Relaxed structures from a DFT study of interstitial Mg in GeSi (F-43m); ordered model

They can include metastable forms, forms that only their symmetry keeps from distorting, and reference structures, such as a clean host or a free molecule. Many lattices were held, and may come from another functional.

A supercell with the defect (32 Ge, 1 Mg and 32 Si atoms, charge +2), relaxed in r2SCAN:
65
Lattice="0 11.1066 0 -11.1066 0 0 0 0 11.1066" pbc="T T T"
Ge -5.554 0.001 0.001
Ge -8.323 2.784 0.007
Ge -5.554 5.554 0.007
Ge 0 5.554 0.001
Ge -2.784 8.323 0.007
Ge -0.001 0.001 0.054
Ge -2.844 2.845 0.068
Ge -8.263 8.264 0.067
Si -9.702 1.406 1.399
Si -4.182 1.379 1.406
Si -6.939 4.169 1.392
Si -1.379 4.182 1.406
Si -9.728 6.926 1.405
Si -4.168 6.939 1.392
Si -6.925 9.729 1.406
Si -1.406 9.702 1.399
Ge -8.33 0.001 2.777
Ge -2.777 0.001 2.777
Ge -5.554 2.784 2.777
Ge 0 2.777 2.777
Ge -8.324 5.554 2.777
Ge -2.784 5.554 2.777
Ge -5.554 8.324 2.777
Ge 0 8.33 2.777
Si -6.925 1.379 4.149
Si -9.729 4.182 4.149
Si -1.379 6.925 4.149
Si -4.182 9.729 4.149
Si -1.406 1.406 4.155
Si -4.169 4.169 4.163
Si -6.939 6.939 4.162
Si -9.702 9.702 4.155
Ge 0 0.001 5.5
Ge -8.263 2.844 5.487
Ge -2.784 2.784 5.547
Ge -5.554 5.554 5.547
Ge -8.323 8.324 5.547
Ge -2.844 8.264 5.487
Ge -5.554 0.001 5.554
Ge 0 5.554 5.554
Si -4.176 1.406 6.925
Si -9.638 1.47 6.862
Si -1.406 4.176 6.925
Si -9.702 6.932 6.925
Si -1.469 9.639 6.862
Si -6.932 9.702 6.925
Si -6.925 4.182 6.952
Si -4.182 6.926 6.952
Ge -8.277 0.001 8.33
Ge -2.831 0.001 8.331
Mg -0.001 0.001 8.33
Ge -5.554 2.777 8.33
Ge -0.001 2.831 8.331
Ge -8.33 5.554 8.33
Ge -2.777 5.554 8.33
Ge -5.554 8.33 8.33
Ge 0 8.277 8.33
Si -6.931 1.406 9.736
Si -9.702 4.176 9.736
Si -4.182 4.183 9.709
Si -6.925 6.925 9.709
Si -1.406 6.932 9.736
Si -4.176 9.702 9.736
Si -1.469 1.47 9.799
Si -9.638 9.639 9.799

A supercell with the defect (108 Ge, 1 Mg and 108 Si atoms, charge +2), relaxed in r2SCAN:
217
Lattice="0 16.6599 0 -16.6599 0 0 0 0 16.6599" pbc="T T T"
Ge -5.567 0.001 0.004
Ge -13.874 2.786 0.009
Ge -8.33 2.779 0.002
Ge -11.103 5.556 0.001
Ge -5.565 5.565 0.006
Ge -0.002 5.565 0.003
Ge -13.881 8.33 0.002
Ge -8.33 8.33 0.002
Ge -2.779 8.329 0.003
Ge -11.095 11.095 0.006
Ge -5.557 11.102 0.002
Ge 0.001 11.093 0.004
Ge -8.331 13.88 0.003
Ge -2.788 13.872 0.012
Ge -11.094 16.658 0.003
Ge -2.85 2.848 0.074
Ge -13.811 13.81 0.074
Ge -0.002 16.658 0.061
Si -15.253 1.407 1.407
Si -9.715 1.391 1.393
Si -4.19 1.375 1.414
Si -12.487 4.173 1.397
Si -6.946 4.167 1.391
Si -1.377 4.188 1.413
Si -15.268 6.945 1.393
Si -9.718 6.942 1.391
Si -4.168 6.944 1.392
Si -12.493 9.714 1.391
Si -6.945 9.715 1.392
Si -1.394 9.712 1.395
Si -15.285 12.47 1.414
Si -9.716 12.491 1.392
Si -4.176 12.484 1.4
Si -1.41 15.25 1.41
Si -12.472 15.282 1.413
Si -6.947 15.266 1.395
Ge -8.33 0 2.779
Ge -2.781 0.001 2.79
Ge -11.103 2.778 2.779
Ge -5.565 2.783 2.789
Ge -0.002 2.78 2.789
Ge -13.882 5.556 2.779
Ge -8.331 5.556 2.778
Ge -2.783 5.565 2.789
Ge -11.104 8.329 2.778
Ge -5.556 8.33 2.779
Ge 0 8.329 2.779
Ge -13.877 11.095 2.788
Ge -8.329 11.104 2.779
Ge -2.779 11.102 2.781
Ge -11.095 13.877 2.789
Ge -5.557 13.881 2.781
Ge 0.001 13.879 2.79
Ge -13.88 16.658 2.789
Si -12.49 1.392 4.169
Si -6.947 1.387 4.17
Si -1.39 1.389 4.172
Si -15.268 4.169 4.169
Si -9.717 4.167 4.166
Si -4.168 4.167 4.169
Si -12.493 6.943 4.166
Si -6.943 6.941 4.166
Si -1.389 6.946 4.17
Si -15.273 9.713 4.17
Si -9.718 9.717 4.166
Si -4.168 9.715 4.168
Si -12.493 12.492 4.169
Si -6.945 12.492 4.168
Si -1.394 12.488 4.171
Si -15.271 15.27 4.172
Si -9.714 15.271 4.17
Si -4.171 15.266 4.171
Ge -11.104 0.001 5.553
Ge -5.556 0 5.554
Ge 0 0 5.553
Ge -13.88 2.78 5.552
Ge -8.329 2.78 5.552
Ge -2.779 2.779 5.554
Ge -11.104 5.556 5.551
Ge -5.555 5.556 5.554
Ge 0.001 5.556 5.553
Ge -13.88 8.331 5.552
Ge -8.33 8.33 5.553
Ge -2.779 8.33 5.554
Ge -11.104 11.105 5.554
Ge -5.556 11.104 5.553
Ge 0 11.104 5.554
Ge -13.881 13.881 5.554
Ge -8.33 13.881 5.554
Ge -2.779 13.88 5.554
Si -15.27 1.39 6.935
Si -9.713 1.387 6.936
Si -4.17 1.391 6.938
Si -12.492 4.168 6.937
Si -6.943 4.166 6.941
Si -1.392 4.17 6.938
Si -15.273 6.947 6.936
Si -9.718 6.942 6.941
Si -4.167 6.942 6.941
Si -12.493 9.717 6.941
Si -6.943 9.717 6.942
Si -1.389 9.713 6.938
Si -15.268 12.49 6.938
Si -9.718 12.492 6.941
Si -4.168 12.491 6.939
Si -12.49 15.267 6.938
Si -6.947 15.271 6.938
Si -1.39 15.27 6.936
Ge -13.879 0.003 8.316
Ge -8.329 0.001 8.327
Ge -2.779 -0.002 8.318
Ge -16.656 2.781 8.316
Ge -11.092 2.785 8.315
Ge -5.556 2.778 8.327
Ge -13.874 5.568 8.315
Ge -8.328 5.556 8.327
Ge -2.777 5.556 8.327
Ge -11.104 8.332 8.327
Ge -5.555 8.329 8.328
Ge 0.001 8.331 8.327
Ge -13.882 11.104 8.327
Ge -8.331 11.105 8.328
Ge -2.783 11.095 8.319
Ge -11.103 13.882 8.327
Ge -5.565 13.877 8.319
Ge -0.002 13.88 8.318
Si -12.468 1.378 9.692
Si -6.945 1.392 9.714
Si -1.407 1.408 9.699
Si -15.282 4.191 9.692
Si -9.713 4.168 9.715
Si -4.174 4.173 9.71
Si -12.492 6.947 9.715
Si -6.943 6.943 9.717
Si -1.392 6.946 9.714
Si -15.268 9.714 9.714
Si -9.717 9.717 9.717
Si -4.168 9.714 9.717
Si -12.487 12.486 9.71
Si -6.946 12.492 9.717
Si -1.377 12.471 9.695
Si -15.252 15.253 9.699
Si -9.714 15.267 9.714
Si -4.189 15.282 9.695
Ge -16.658 0.002 11.046
Ge -13.805 2.855 11.028
Ge -2.85 13.809 11.035
Ge -11.093 0.003 11.102
Ge -8.328 2.78 11.103
Ge -2.785 2.786 11.097
Ge -16.656 5.567 11.102
Ge -11.092 5.568 11.098
Ge -5.556 5.556 11.105
Ge -13.88 8.331 11.103
Ge -8.329 8.331 11.103
Ge -2.779 8.33 11.104
Ge -11.103 11.104 11.105
Ge -5.565 11.095 11.1
Ge -0.002 11.095 11.103
Ge -13.874 13.875 11.097
Ge -8.33 13.881 11.104
Ge -5.565 16.658 11.103
Si -15.185 1.475 12.409
Si -1.47 15.189 12.414
Si -9.711 1.39 12.494
Si -4.184 1.407 12.477
Si -12.468 4.191 12.505
Si -6.945 4.169 12.492
Si -1.407 4.185 12.475
Si -15.27 6.949 12.494
Si -9.713 6.947 12.496
Si -4.17 6.945 12.492
Si -12.49 9.714 12.492
Si -6.947 9.713 12.497
Si -1.39 9.712 12.495
Si -15.253 12.476 12.477
Si -9.715 12.49 12.492
Si -4.19 12.469 12.509
Si -12.475 15.253 12.475
Si -6.948 15.27 12.495
Mg -16.658 0.002 13.881
Ge -13.823 0.002 13.882
Ge -8.33 0 13.883
Ge -16.658 2.837 13.882
Ge -11.093 2.781 13.88
Ge -5.565 2.78 13.885
Ge -13.879 5.567 13.88
Ge -8.329 5.556 13.883
Ge -2.779 5.565 13.885
Ge -11.104 8.331 13.883
Ge -5.556 8.329 13.883
Ge 0 8.33 13.883
Ge -13.88 11.095 13.885
Ge -8.33 11.104 13.883
Ge -2.781 11.093 13.882
Ge -0.002 13.823 13.885
Ge -11.094 13.88 13.885
Ge -5.567 13.879 13.882
Ge -2.837 16.658 13.885
Si -12.475 1.408 15.29
Si -6.948 1.389 15.273
Si -15.252 4.185 15.29
Si -9.714 4.17 15.276
Si -4.189 4.188 15.261
Si -12.49 6.946 15.276
Si -6.947 6.946 15.272
Si -1.39 6.947 15.273
Si -15.271 9.712 15.273
Si -9.714 9.713 15.272
Si -4.171 9.712 15.277
Si -12.472 12.471 15.261
Si -6.947 12.488 15.277
Si -1.41 12.474 15.293
Si -4.186 15.25 15.293
Si -9.712 15.27 15.273
Si -1.47 1.469 15.354
Si -15.19 15.189 15.354

A supercell with the defect (32 Ge, 1 Mg and 32 Si atoms, charge +2), relaxed in HSE06 with r2SCAN's correction to the forces for the k-mesh:
65
Lattice="0 11.0927 0 -11.0927 0 0 0 0 11.0927" pbc="T T T"
Ge -5.546 0 -0.001
Ge -8.312 2.78 0.007
Ge -5.546 5.547 0.007
Ge 0.001 5.547 -0.001
Ge -2.779 8.313 0.006
Ge 0 0.001 0.053
Ge -2.841 2.842 0.068
Ge -8.251 8.252 0.068
Si -9.69 1.402 1.398
Si -4.178 1.376 1.405
Si -6.931 4.161 1.391
Si -1.377 4.176 1.405
Si -9.717 6.915 1.405
Si -4.164 6.929 1.391
Si -6.917 9.715 1.405
Si -1.404 9.688 1.398
Ge -8.32 0 2.773
Ge -2.772 0 2.773
Ge -5.546 2.78 2.773
Ge 0 2.773 2.773
Ge -8.313 5.547 2.773
Ge -2.78 5.547 2.773
Ge -5.546 8.313 2.773
Ge 0.001 8.32 2.773
Si -6.917 1.375 4.144
Si -9.718 4.175 4.144
Si -1.377 6.915 4.144
Si -4.178 9.715 4.144
Si -1.405 1.402 4.151
Si -4.164 4.161 4.158
Si -6.931 6.928 4.158
Si -9.69 9.688 4.151
Ge -5.546 0 5.547
Ge 0.001 0.001 5.493
Ge -8.251 2.842 5.478
Ge -2.78 2.78 5.539
Ge -5.546 5.547 5.54
Ge 0 5.546 5.547
Ge -8.312 8.313 5.539
Ge -2.841 8.252 5.478
Si -4.171 1.402 6.917
Si -9.627 1.466 6.854
Si -6.917 4.175 6.945
Si -1.405 4.168 6.917
Si -9.69 6.921 6.917
Si -4.177 6.915 6.944
Si -1.468 9.624 6.854
Si -6.924 9.688 6.917
Ge -8.266 0.001 8.319
Ge -2.826 0.001 8.319
Mg 0 0 8.32
Ge -5.546 2.773 8.32
Ge 0.001 2.827 8.319
Ge -8.32 5.546 8.32
Ge -2.772 5.547 8.319
Ge -5.546 8.32 8.319
Ge 0.001 8.267 8.319
Si -6.924 1.402 9.725
Si -9.69 4.168 9.725
Si -4.178 4.176 9.697
Si -6.917 6.915 9.697
Si -1.404 6.922 9.724
Si -4.171 9.688 9.724
Si -1.469 1.466 9.788
Si -9.627 9.624 9.788

A supercell with the defect (32 Ge, 1 Mg and 32 Si atoms, charge +2), relaxed in PBEsol with r2SCAN's correction to the forces for the k-mesh:
65
Lattice="0 11.1205 0 -11.1205 0 0 0 0 11.1205" pbc="T T T"
Ge -8.333 2.787 0.007
Ge -5.56 5.56 0.007
Ge -2.787 8.333 0.007
Ge 0 0.001 0.051
Ge -2.853 2.853 0.073
Ge -8.268 8.267 0.073
Si -9.714 1.406 1.4
Si -4.189 1.376 1.409
Si -6.948 4.172 1.394
Si -1.379 4.187 1.409
Si -9.744 6.931 1.409
Si -4.174 6.946 1.394
Si -6.933 9.741 1.409
Si -1.408 9.712 1.4
Ge -8.342 0 2.78
Ge -2.778 0 2.78
Ge -5.56 2.787 2.78
Ge 0 2.778 2.78
Ge -8.333 5.561 2.78
Ge -2.787 5.56 2.78
Ge -5.56 8.333 2.78
Ge 0 8.342 2.78
Si -6.933 1.376 4.153
Si -1.408 1.406 4.162
Si -9.744 4.187 4.153
Si -4.174 4.172 4.169
Si -6.948 6.946 4.168
Si -1.379 6.931 4.153
Si -9.715 9.713 4.162
Si -4.189 9.741 4.153
Ge 0 0.001 5.509
Ge -8.265 2.855 5.485
Ge -2.853 8.267 5.488
Ge -5.56 0 5.562
Ge -2.787 2.787 5.553
Ge -5.56 5.561 5.553
Ge 0 5.56 5.562
Ge -8.333 8.333 5.553
Si -4.18 1.406 6.934
Si -9.646 1.475 6.866
Si -1.408 4.179 6.935
Si -9.714 6.94 6.934
Si -1.475 9.645 6.867
Si -6.942 9.713 6.935
Si -6.933 4.187 6.964
Si -4.189 6.931 6.964
Ge -8.289 0.001 8.34
Ge -2.831 0.001 8.341
Mg 0 0 8.341
Ge -5.56 2.778 8.34
Ge 0 2.832 8.34
Ge -8.342 5.56 8.34
Ge -2.778 5.56 8.341
Ge -5.56 8.342 8.341
Ge 0.001 8.29 8.34
Si -6.942 1.406 9.748
Si -9.714 4.178 9.749
Si -4.189 4.187 9.72
Si -6.933 6.931 9.72
Si -1.408 6.94 9.748
Si -4.18 9.712 9.748
Si -1.475 1.474 9.816
Si -9.647 9.646 9.816
Ge -5.56 -0.001 11.118
Ge 0 5.56 11.119
